Relaxed structures: GaAl4P5

Biaxial strain was applied to GaAl4P5 in the (0001) plane. Positive strain is tensile. Indices refer to the conventional cell of the ordered crystal (R3m). On the cubic axes of the simpler crystal in which Al and Ga aren't told apart, (0001) is of the type {111}. The atoms and the rest of the lattice relaxed, so that the only stress is the imposed one.

GaAl4P5 (R3m), +1% biaxial strain in the (0001) plane, relaxed in PBEsol (VASP):
{"group": "R3m", "cell": {"a": 3.903, "c": 47.062}, "sites": [["Al", "3a", 0, 0, 0.0001], ["Al", "3a", 0, 0, 0.4002], ["Al", "3a", 0, 0, 0.6001], ["Al", "3a", 0, 0, 0.8003], ["Ga", "3a", 0, 0, 0.2001], ["P", "3a", 0, 0, 0.1499], ["P", "3a", 0, 0, 0.3498], ["P", "3a", 0, 0, 0.5498], ["P", "3a", 0, 0, 0.7499], ["P", "3a", 0, 0, 0.9497]]}

GaAl4P5 (R3m), +2% biaxial strain in the (0001) plane, relaxed in PBEsol (VASP):
{"group": "R3m", "cell": {"a": 3.942, "c": 46.819}, "sites": [["Al", "3a", 0, 0, 0.1995], ["Al", "3a", 0, 0, 0.3998], ["Al", "3a", 0, 0, 0.5997], ["Al", "3a", 0, 0, 0.9998], ["Ga", "3a", 0, 0, 0.7997], ["P", "3a", 0, 0, 0.0504], ["P", "3a", 0, 0, 0.2502], ["P", "3a", 0, 0, 0.4503], ["P", "3a", 0, 0, 0.6503], ["P", "3a", 0, 0, 0.8502]]}

GaAl4P5 (R3m), +3% biaxial strain in the (0001) plane, relaxed in PBEsol (VASP):
{"group": "R3m", "cell": {"a": 3.98, "c": 46.586}, "sites": [["Al", "3a", 0, 0, 0.0004], ["Al", "3a", 0, 0, 0.4005], ["Al", "3a", 0, 0, 0.6004], ["Al", "3a", 0, 0, 0.8006], ["Ga", "3a", 0, 0, 0.2004], ["P", "3a", 0, 0, 0.1496], ["P", "3a", 0, 0, 0.3495], ["P", "3a", 0, 0, 0.5496], ["P", "3a", 0, 0, 0.7496], ["P", "3a", 0, 0, 0.9495]]}

GaAl4P5 (R3m), +3% biaxial strain in the (0001) plane, other dimensions held, relaxed in PBEsol (VASP):
{"group": "R3m", "cell": {"a": 3.98, "c": 47.315}, "sites": [["Al", "3a", 0, 0, 0.0002], ["Al", "3a", 0, 0, 0.4003], ["Al", "3a", 0, 0, 0.6002], ["Al", "3a", 0, 0, 0.8004], ["Ga", "3a", 0, 0, 0.2002], ["P", "3a", 0, 0, 0.1498], ["P", "3a", 0, 0, 0.3497], ["P", "3a", 0, 0, 0.5497], ["P", "3a", 0, 0, 0.7498], ["P", "3a", 0, 0, 0.9496]]}
